Cu2ZnHfS4 (I-42m)

Cu2ZnHfS4 was built from Cu2ZnSnS4 (I-42m) by replacing Sn by Hf.

How was it computed?
The geometry is from r2SCAN (our DFT code, 500 eV cutoff) under symmetry constraints. Values from the hybrid HSE06 (our DFT code) and PBEsol (our DFT code) follow a separate relaxation.

Computing times, on virtual CPUs of a shared AMD EPYC server
Method | k-points | One run
r2SCAN (our DFT code) | 9×9×9 | 2.4 min on 1 CPU
PBEsol (our DFT code) | 9×9×9 | 88 s on 1 CPU
rSCAN (VASP) | 9×9×9 | not given
TASK (VASP) | 9×9×9 | not given
r2SCAN50 (our DFT code) | 3×3×3 | 2 min on 1 CPU
HSE06 (our DFT code) | 9×9×9 | 63 s on 16 CPUs
One run is the wall time to compute the 8-atom cell from scratch, at fixed geometry with those k-points, plus any analysis of its bands, orbitals and charges, which differs between methods. Semilocal runs correct the energies, forces and stresses of r2SCAN50 (our DFT code) for a coarse k-mesh, and a single run's time leaves them out.

The formation energy's elemental references include the S8 molecule.

Where are the atoms?
data_Cu2ZnHfS4
_symmetry_space_group_name_H-M 'I-42m'
_symmetry_Int_Tables_number 121
_cell_length_a 5.451
_cell_length_b 5.451
_cell_length_c 10.618
_cell_angle_alpha 90
_cell_angle_beta 90
_cell_angle_gamma 90
loop_
_atom_site_label
_atom_site_fract_x
_atom_site_fract_y
_atom_site_fract_z
S1 0.2555 0.2555 0.3694
Cu1 0 0.5 0.25
Zn1 0 0 0
Hf1 0 0 0.5

Hf has 4 S at 2.41 Å; Zn has 4 S at 2.34 Å; Cu has 4 S at 2.31 Å.

What does the calculation predict?
Property | r2SCAN | HSE06 | PBEsol
Band gap (eV) | 1.47 | 2.39 | 1.23
Formation energy (eV/atom) | −0.964 | −0.953 | −0.805
Volume per atom (Å³) | 19.72 | 20.23 | 19.20
Bulk modulus (GPa) | n/a | n/a | 85
Harmonic-mean electron mass (m_e) | n/a | 0.635 | n/a
Shear modulus (GPa) | n/a | n/a | 17

In r2SCAN the gap is direct; the valence edge is mainly Cu d and S p; the conduction edge is mainly Hf d and Zn s. r2SCAN50 typically makes a semiconductor's gap 2.2 eV too wide. The hybrid r2SCAN50 in our DFT code disagrees on the band gap, giving 5.23 eV.

What is known of its stability?
At 0 K, r2SCAN finds no imaginary vibration at the zone centre.